Computed properties of Hf3VWC5 (R3m)

Hf3VWC5 was modelled from Ti3VWC5 (R3m; itself made from WTi4C5 by substitution) by replacing Ti by Hf.

How was it computed?
r2SCAN: meta-GGA DFT (VASP), gave the structure
PBEsol: plane-wave DFT (Quantum ESPRESSO), relaxed for itself
PET-OMat-S: machine-learned potential, relaxed for itself
AM05: plane-wave DFT (VASP), relaxed for itself

Computing times, on virtual CPUs of a shared AMD EPYC server
Method | k-points | One run
r2SCAN (VASP) | 11×11×11 | not given
PBEsol (Quantum ESPRESSO) | 11×11×11 | 5.2 min on 16 CPUs
AM05 (VASP) | 11×11×11 | not given
SCAN (VASP) | 11×11×11 | not given
PET-OMat-S | n/a | under 1 s on 1 CPU
One run is the wall time to compute the 10-atom cell from scratch, at fixed geometry with those k-points, plus any analysis of its bands, orbitals and charges, which differs between methods.

The formation energy's elemental references include diamond-cubic C. The density of states is a broadened average over interpolated bands, and can be 20% or more from the value at the Fermi level itself.

Where are the atoms?
data_Hf3VWC5
_symmetry_space_group_name_H-M 'R3m'
_symmetry_Int_Tables_number 160
_cell_length_a 3.169
_cell_length_b 3.169
_cell_length_c 38.789
_cell_angle_alpha 90
_cell_angle_beta 90
_cell_angle_gamma 120
loop_
_atom_site_label
_atom_site_fract_x
_atom_site_fract_y
_atom_site_fract_z
C1 0 0 0.6028
C2 0 0 0.3993
C3 0 0 0.9958
C4 0 0 0.1995
C5 0 0 0.8027
Hf1 0 0 0.1003
Hf2 0 0 0.697
Hf3 0 0 0.902
V1 0 0 0.2996
W1 0 0 0.501

What is known of its stability?
At 0 K, PET-OMat-S finds no imaginary vibration in a supercell of 40 atoms.

What does the calculation predict?
Property | Method and value
Formation energy (eV/atom) | r2SCAN gives −0.782, PBEsol gives −0.688, PET-OMat-S gives −0.658, AM05 gives −0.658
Volume per atom (Å³) | r2SCAN gives 11.24, PBEsol gives 11.05, PET-OMat-S gives 11.33, AM05 gives 10.98
Bulk modulus (GPa) | PET-OMat-S gives 265
Density of states at E_F (states/eV per atom) | r2SCAN gives 0.31, PBEsol gives 0.33, AM05 gives 0.33

It has no band gap in r2SCAN, and the states at the Fermi level are mainly V d and W d.